FeAg2 (Pnma)

This crystal was modelled from CoPd2 (Pnma) by replacing Co by Fe, then replacing Pd by Ag.

We optimised the atoms and lattice with plane-wave PBEsol in VASP, keeping the symmetry. We then ran r2SCAN (VASP) on the result. For comparison we relaxed it with the machine-learned potential MACE-MPA-0.

Computing times, on virtual CPUs of a shared Intel Xeon server
Method | k-points | One run
PBEsol (VASP) | 6×9×4 | not given
r2SCAN (VASP) | 6×9×4 | not given
OFR2 (VASP) | 6×9×4 | not given
MACE-MPA-0 | n/a | under 1 s on 1 CPU
PBEsol+DMFT (w2dynamics) | 12×6×4 | 15 min on 8 CPUs
One run is the wall time to compute the 12-atom cell from scratch, at fixed geometry with those k-points, plus any analysis of its bands, orbitals and charges, which differs between methods. DMFT's k-points and times are for primitive cells, which can have fewer atoms, and one run covers its bands and all the iterations of its loop.

The cell's proportions changed by 69% as it relaxed. The density of states is a broadened average over interpolated bands, and can be 20% or more from the value at the Fermi level itself. Bulk FeAg2 was computed with parallel spins. At its relaxed geometry under PBEsol, one antiparallel start ends about 280 meV per magnetic atom higher, and no other order was tried.

{"space_group": "Pnma (No. 62)", "abc_angstrom": [6.617, 2.807, 9.771], "angles": [90, 90, 90], "sites": [["Fe", "4c", 0.0701, 0.25, 0.9182], ["Ag", "4c", 0.1374, 0.25, 0.2771], ["Ag", "4c", 0.1568, 0.25, 0.5695]]}

Formation energy (eV/atom): PBEsol gives 0.276, MACE-MPA-0 gives 0.279
Spin moment per atom (μB): PBEsol gives 0.90, r2SCAN gives 0.98
Volume per atom (Å³): PBEsol gives 15.13, MACE-MPA-0 gives 16.26
Bulk modulus (GPa): MACE-MPA-0 gives 95
Density of states within 0.4 eV of E_F (states/eV per atom): PBEsol gives 0.59, r2SCAN gives 0.50

It has no band gap in PBEsol, and the states at the Fermi level are mainly Fe d. Dynamical mean-field theory (PBEsol+DMFT in w2dynamics; U = 6.6 eV and J = 0.82 eV on Fe d) describes the paramagnet at 600 K. Such results depend on U and J. The paramagnet is a metal whose carriers scatter strongly off the large moments of Fe, so no mass enhancement is given. It has unscreened d moments of up to 2.4 μB.

At 0 K, MACE-MPA-0 finds no imaginary vibration in a supercell of 24 atoms. In PBEsol it is unstable against its elements.